Relaxed structures: In2PAs

One point defect at a time was put into In2PAs: As-on-P antisite; As vacancy; In vacancy. The perfect cell has 32 atoms. Its lattice was held, and the atoms relaxed.

A neutral As-on-P antisite in In2PAs (P-4m2), 32-atom cell, relaxed in PBEsol (VASP):
{"group": "I-42m", "cell": {"a": 11.976, "c": 11.947}, "sites": [["As", "2b", 0, 0, 0.5], ["As", "16j", 0.0002, 0.251, 0.2492], ["In", "8i", 0.1244, 0.1244, 0.1209], ["In", "8i", 0.1282, 0.1282, 0.6238], ["In", "16j", 0.1246, 0.3751, 0.3797], ["P", "2a", 0, 0, 0], ["P", "4c", 0, 0.5, 0], ["P", "8i", 0.2489, 0.2489, 0.9999]]}

A neutral In vacancy in In2PAs (P-4m2), 32-atom cell, spin-polarized, relaxed in PBEsol (VASP):
{"group": "Fmm2", "cell": {"a": 16.936, "b": 16.936, "c": 11.947}, "sites": [["As", "8c", 0, 0.1003, 0.3969], ["As", "8c", 0, 0.1274, 0.8731], ["As", "16e", 0.2496, 0.1239, 0.3731], ["In", "4a", 0, 0, 0.0031], ["In", "8b", 0.25, 0.25, 0.0046], ["In", "8c", 0, 0.2413, 0.4975], ["In", "8d", 0.2464, 0, 0.5093], ["In", "16e", 0.1174, 0.1243, 0.2523], ["In", "16e", 0.1247, 0.12, 0.7385], ["P", "8d", 0.1132, 0, 0.6088], ["P", "8d", 0.1249, 0, 0.1265], ["P", "16e", 0.1232, 0.2497, 0.1259]]}
